Crystal record: Tm2FeCo3Ge4 (P-4m2)

The starting structure is that of Nd2Mn3FeGe4 (P-4m2), with Nd replaced by Tm, and Mn replaced by Co.

Method
VASP relaxed the atoms and the lattice in PBE, with PBE PAW potentials (Fe_pv, Co, Ge_d, Tm_3), a 520 eV cutoff, Gaussian smearing of 0.1 eV and 7×7×3 k-points along the computed cell's own vectors. The spins are collinear and spin–orbit coupling is left out, so no moment has an orbital part. An atom's moment is the part within a sphere round it, so the atoms' moments needn't add up to the cell's.

Computing times, on virtual CPUs of a shared Intel Xeon server
Method | k-points | Work | Runs | Total CPU time
PBE (VASP) | 7×7×3 | 1 cell of 10 atoms, relaxed | 5 | 4.6 h
A total includes any relaxation, mostly from another method's geometry, and further runs for band edges, spin states, other properties or references, whose cells and meshes can differ.

The 4f electrons of Tm are frozen in the core, as in Tm³⁺, so no computed moment includes theirs. By Hund's rules the free ion has 7 μB, from spin and orbit together, and a crystal's field can lower that. The PBE formation energy is against the pure elements, each relaxed by the same method, and has no fitted corrections. In a test on known compounds, such values lay typically 0.05 eV per atom from measured enthalpies, and over 0.18 in one case of ten. It doesn't show whether the crystal is stable against other compounds.

Structure
The crystal is tetragonal (P-4m2). Its 10-atom cell in extended XYZ format, in Å:
10
Lattice="3.96 0 0 0 3.96 0 0 0 9.9756" pbc="T T T"
Fe 1.98 1.98 0
Co 0 0 4.988
Co 0 0 0
Co 1.98 1.98 4.988
Ge 0 1.98 8.77
Ge 1.98 0 3.76
Ge 1.98 0 1.206
Ge 0 1.98 6.215
Tm 1.98 0 7.512
Tm 0 1.98 2.464

Spin moments in μB, without the 4f electrons of Tm, in the same order of atoms:
PBE: 0.00 0.00 0.00 0.00 0.00 0.00 0.00 0.00 0.00 0.00

Results
Property | Method and value
Net spin moment of the 10-atom cell, without the 4f electrons of Tm | PBE gives 0.00 μB
Formation energy | PBE gives −0.559 eV/atom
Volume | PBE gives 15.64 Å³ per atom

In PBE the state given has no atom with a moment of 0.1 μB or more, and no gap or one of under 0.1 eV. Its spins started with sizes of 3 μB on Fe and 2.5 μB on Co. The crystal was first relaxed from a start with parallel spins, and two other patterns of signs were then tried at that geometry. Both ended with much the same moments as the first. An order that wasn't tried may lie lower. The relaxation kept the symmetry of the atoms and their starting spins. Any distortions of under 0.02 Å were then averaged out.